Computed properties of V3IrPt2 (C2/m)

This crystal was built from VIr (P4/mmm) by replacing 66.7% of the Ir by Co in an ordered pattern, then replacing Co by Pt.

The geometry is from r2SCAN (our DFT code, 500 eV cutoff) under symmetry constraints. Values from the hybrid HSE06 (our DFT code), PBEsol (our DFT code) and the machine-learned potential PET-OMat-S follow a separate relaxation.

Computing times, on virtual CPUs of a shared AMD EPYC server
Method | k-points | One run
r2SCAN (our DFT code) | 11×11×8 | 2 min on 1 CPU
PBEsol (our DFT code) | 11×11×8 | 84 s on 1 CPU
OFR2 (VASP) | 11×11×8 | not given
r2SCAN (our DFT code, second run) | 11×11×8 | 59 s on 1 CPU
HSE06 (our DFT code) | 9×9×7 | 61 s on 6 CPUs
PET-OMat-S | n/a | under 1 s on 1 CPU
One run is the wall time to compute the 6-atom cell from scratch, at fixed geometry with those k-points, plus any analysis of its bands, orbitals and charges, which differs between methods.

HSE06 tends to make a metal's bands too wide and its moments too large, so a GGA is often nearer to measurement. The density of states is a broadened average over interpolated bands, and can be 20% or more from the value at the Fermi level itself.

The crystal is monoclinic (C2/m). Its primitive cell in fractional coordinates:
a, b, c = 3.825, 4.663, 5.384 Å; α, β, γ = 73.41°, 90°, 114.21°
V 0 0 0
V 0.3314 0.6629 0.34
V 0.6686 0.3371 0.66
Pt 0.6651 0.3301 0.1641
Pt 0.3349 0.6699 0.8359
Ir 0 0 0.5

At 0 K, r2SCAN finds no imaginary vibration at the zone centre.

Property | Method and value
Formation energy (eV/atom) | r2SCAN gives −0.614, HSE06 gives −0.662, PBEsol gives −0.573, PET-OMat-S gives −0.553
Volume per atom (Å³) | r2SCAN gives 13.86, HSE06 gives 13.68, PBEsol gives 13.65, PET-OMat-S gives 14.14
Bulk modulus (GPa) | PBEsol gives 282, PET-OMat-S gives 241
Density of states at E_F (states/eV per atom) | r2SCAN gives 0.69, HSE06 gives 0.54, PBEsol gives 0.74
Shear modulus (GPa) | PBEsol gives 155, PET-OMat-S gives 126
Debye temperature from elasticity (K) | PBEsol gives 447, PET-OMat-S gives 406

It has no band gap in r2SCAN, and the states at the Fermi level are mainly V d. It has none in HSE06 either.